Crystal record: InAgAu2Sn2 (Immm)

InAgAu2Sn2 was modelled from InCuAu2Sn2 (Immm; itself made from CuAuSn by substitution) by replacing Cu by Ag.

Method
The geometry is from PBEsol (420 eV cutoff) under symmetry constraints. Values from r2SCAN follow a separate relaxation.

Computing times, on virtual CPUs of a shared Intel Xeon (Granite Rapids) server
Method | k-points | One run
PBEsol | 10×10×10 | 3.6 min on 1 CPU
r2SCAN | 10×10×10 | 88 s on 2 CPUs
One run is the wall time to compute the 6-atom cell from scratch, at fixed geometry with those k-points, plus any analysis of its bands, orbitals and charges, which differs between methods.

The cell's proportions changed by 25% as it relaxed. The density of states is a broadened average over interpolated bands, and can be 20% or more from the value at the Fermi level itself.

Properties
Method | Formation energy (eV/atom) | Volume per atom (Å³) | Density of states at E_F (states/eV per atom) | Highest phonon at Γ (cm⁻¹)
PBEsol | −0.125 | 21.12 | 0.42 | 144
r2SCAN | −0.055 | 21.68 | 0.39 | n/a

It has no band gap in PBEsol. The machine-learned potential SevenNet-l3i5 has no result, as it relaxes the parent to another structure.

Stability
At 0 K, PBEsol finds no imaginary vibration at the zone centre.

Structure
The crystal is orthorhombic (Immm). Its primitive cell in extended XYZ format, in Å:
6
Lattice="0 0 -4.0931 0 -4.0245 0 -7.6938 2.0123 2.0465" pbc="T T T"
Ag 0 -2.012 0
In 0 0 -2.047
Sn -4.956 0 0
Sn -2.738 -2.012 -2.047
Au -2.119 0 0
Au -5.575 -2.012 -2.047